Relaxed structures: CmS2

A uniaxial stress strained CmS2 along [001]. Positive strain is tensile. The atoms and the rest of the lattice relaxed, so that the only stress is the imposed one.

CmS2 (P21/m), spin-polarized, relaxed in PBEsol:
{"group": "P2_1/m", "cell": {"a": 3.86, "b": 3.844, "c": 7.907, "beta": 90.17}, "sites": [["Cm", "2e", 0.2479, 0.75, 0.7267], ["S", "2e", 0.2501, 0.25, 0.0003], ["S", "2e", 0.2515, 0.75, 0.3659]]}

CmS2 (P21/m), spin-polarized, relaxed in PBEsol+D4:
{"group": "P2_1/m", "cell": {"a": 3.821, "b": 3.804, "c": 7.803, "beta": 90.19}, "sites": [["Cm", "2e", 0.2476, 0.75, 0.7266], ["S", "2e", 0.2501, 0.25, 0.0001], ["S", "2e", 0.2518, 0.75, 0.3655]]}

CmS2 (P21/m), spin-polarized, relaxed in r2SCAN:
{"group": "P2_1/m", "cell": {"a": 3.933, "b": 3.924, "c": 8.079, "beta": 90.08}, "sites": [["Cm", "2e", 0.2483, 0.75, 0.7262], ["S", "2e", 0.2501, 0.25, 0.0001], ["S", "2e", 0.2514, 0.75, 0.3668]]}

CmS2 (P21/m), -1.6% uniaxial strain along [001], spin-polarized, relaxed in PBEsol:
{"group": "P2_1/m", "cell": {"a": 3.88, "b": 3.855, "c": 7.779, "beta": 90.22}, "sites": [["Cm", "2e", 0.2478, 0.75, 0.7259], ["S", "2e", 0.2504, 0.25, 0.0001], ["S", "2e", 0.2519, 0.75, 0.3646]]}

CmS2 (P21/m), -1.6% uniaxial strain along [001], spin-polarized, relaxed in PBEsol+D4:
{"group": "P2_1/m", "cell": {"a": 3.839, "b": 3.813, "c": 7.68, "beta": 90.3}, "sites": [["Cm", "2e", 0.2473, 0.75, 0.7258], ["S", "2e", 0.2501, 0.25, 0.0002], ["S", "2e", 0.2526, 0.75, 0.364]]}

CmS2 (P21/m), -0.8% uniaxial strain along [001], spin-polarized, relaxed in PBEsol:
{"group": "P2_1/m", "cell": {"a": 3.871, "b": 3.846, "c": 7.842, "beta": 90.22}, "sites": [["Cm", "2e", 0.2478, 0.75, 0.7264], ["S", "2e", 0.25, 0.25, 0.0004], ["S", "2e", 0.2519, 0.75, 0.3653]]}

CmS2 (P21/m), -0.8% uniaxial strain along [001], spin-polarized, relaxed in PBEsol+D4:
{"group": "P2_1/m", "cell": {"a": 3.832, "b": 3.808, "c": 7.742, "beta": 90.21}, "sites": [["Cm", "2e", 0.2477, 0.75, 0.7263], ["S", "2e", 0.2502, 0.25, 0.0001], ["S", "2e", 0.2519, 0.75, 0.3649]]}

CmS2 (P21/m), +0.8% uniaxial strain along [001], spin-polarized, relaxed in PBEsol:
{"group": "P2_1/m", "cell": {"a": 3.852, "b": 3.841, "c": 7.968, "beta": 90.14}, "sites": [["Cm", "2e", 0.2476, 0.75, 0.7271], ["S", "2e", 0.2504, 0.25, 0.0001], ["S", "2e", 0.2518, 0.75, 0.3664]]}

CmS2 (P21/m), +0.8% uniaxial strain along [001], spin-polarized, relaxed in PBEsol+D4:
{"group": "P2_1/m", "cell": {"a": 3.814, "b": 3.797, "c": 7.867, "beta": 90.19}, "sites": [["Cm", "2e", 0.2474, 0.75, 0.727], ["S", "2e", 0.25, 0.25, 0.0002], ["S", "2e", 0.2521, 0.75, 0.3664]]}

CmS2 (P21/m), +1.6% uniaxial strain along [001], spin-polarized, relaxed in PBEsol:
{"group": "P2_1/m", "cell": {"a": 3.844, "b": 3.836, "c": 8.032, "beta": 90.12}, "sites": [["Cm", "2e", 0.2477, 0.75, 0.7276], ["S", "2e", 0.2504, 0.25, 0], ["S", "2e", 0.2517, 0.75, 0.3669]]}

CmS2 (P21/m), +1.6% uniaxial strain along [001], spin-polarized, relaxed in PBEsol+D4:
{"group": "P2_1/m", "cell": {"a": 3.805, "b": 3.792, "c": 7.929, "beta": 90.19}, "sites": [["Cm", "2e", 0.2474, 0.75, 0.7274], ["S", "2e", 0.2503, 0.25, 0.0002], ["S", "2e", 0.2523, 0.75, 0.3668]]}

CmS2 (P21/m), +1.6% uniaxial strain along [001], spin-polarized, relaxed in r2SCAN:
{"group": "P2_1/m", "cell": {"a": 3.92, "b": 3.911, "c": 8.207, "beta": 90.03}, "sites": [["Cm", "2e", 0.2482, 0.75, 0.7274], ["S", "2e", 0.2506, 0.25, 0.0002], ["S", "2e", 0.2515, 0.75, 0.3673]]}

CmS2 (P21/m), +1.6% uniaxial strain along [001], other dimensions held, spin-polarized, relaxed in PBEsol:
{"group": "P2_1/m", "cell": {"a": 3.86, "b": 3.845, "c": 8.032, "beta": 90.18}, "sites": [["Cm", "2e", 0.2477, 0.75, 0.7275], ["S", "2e", 0.2501, 0.25, 0.0003], ["S", "2e", 0.2518, 0.75, 0.3666]]}

CmS2 (P21/m), +1.6% uniaxial strain along [001], other dimensions held, spin-polarized, relaxed in PBEsol+D4:
{"group": "P2_1/m", "cell": {"a": 3.823, "b": 3.802, "c": 7.929, "beta": 90.16}, "sites": [["Cm", "2e", 0.2474, 0.75, 0.7274], ["S", "2e", 0.2503, 0.25, 0.0003], ["S", "2e", 0.2521, 0.75, 0.3665]]}
